Tetragonal Mg3TiRh4 from first principles

The starting structure is a calculated one from the Open Quantum Materials Database.

Structure relaxed by r2SCAN in our DFT code. Relaxed separately: PBEsol (our DFT code).

Computing times, on virtual CPUs of a shared AMD EPYC server
Method | k-points | One run
r2SCAN (our DFT code) | 9×9×6 | 42 s on 1 CPU
PBEsol (our DFT code) | 9×9×6 | 28 s on 1 CPU
MS1 (VASP) | 9×9×6 | not given
r2SCAN+rVV10 (our DFT code) | 9×9×6 | 26 s on 1 CPU
HSE06 (our DFT code) | 7×7×5 | 48 s on 4 CPUs
HISS (our DFT code) | 7×7×5 | 51 s on 4 CPUs
PBEsol+DMFT (w2dynamics) | 10×10×6 | not given
One run is the wall time to compute the 8-atom cell from scratch, at fixed geometry with those k-points, plus any analysis of its bands, orbitals and charges, which differs between methods. DMFT's k-points and times are for primitive cells, which can have fewer atoms, and one run covers its bands and all the iterations of its loop.

The resistivity is only the part that phonons cause in a perfect, ordered crystal, by the Boltzmann equation with harmonic phonons and no thermal expansion. In tests, half of 74 compounds measured 1.1 to 2 times r2SCAN's value, or 1.2 to 2.1 times PBEsol's, in part from their defects. A quarter measured more, carbides often several times as much, and a few about a third less than was computed. The mean over directions is the inverse of the mean conductivity, and is near a polycrystal's value.

data_Mg3TiRh4
_symmetry_space_group_name_H-M 'P4/mmm'
_symmetry_Int_Tables_number 123
_cell_length_a 4.339
_cell_length_b 4.339
_cell_length_c 6.202
_cell_angle_alpha 90
_cell_angle_beta 90
_cell_angle_gamma 90
loop_
_atom_site_label
_atom_site_fract_x
_atom_site_fract_y
_atom_site_fract_z
Mg1 0 0 0
Mg2 0 0 0.5
Mg3 0.5 0.5 0
Ti1 0.5 0.5 0.5
Rh1 0 0.5 0.2573

Property | Method and value
Formation energy (eV/atom) | r2SCAN gives −0.690, PBEsol gives −0.607
Volume per atom (Å³) | r2SCAN gives 14.59, PBEsol gives 14.44
Resistivity from phonons at 300 K (mean over directions), in μΩ cm | r2SCAN gives 6.38, PBEsol gives 6.61
Bulk modulus (GPa) | PBEsol gives 149

It has no band gap in r2SCAN. It has none in HSE06 or HISS either. Dynamical mean-field theory (PBEsol+DMFT in w2dynamics; U = 4.5 eV and J = 0.67 eV on Rh d; U = 3.7 eV and J = 0.57 eV on Ti d) describes the paramagnet at 600 K. Such results depend on U and J. The paramagnet is a Fermi liquid. It has a mass enhancement of 1.1 and no large unscreened d moment.

At 0 K, r2SCAN finds no imaginary vibration in a supercell of 144 atoms.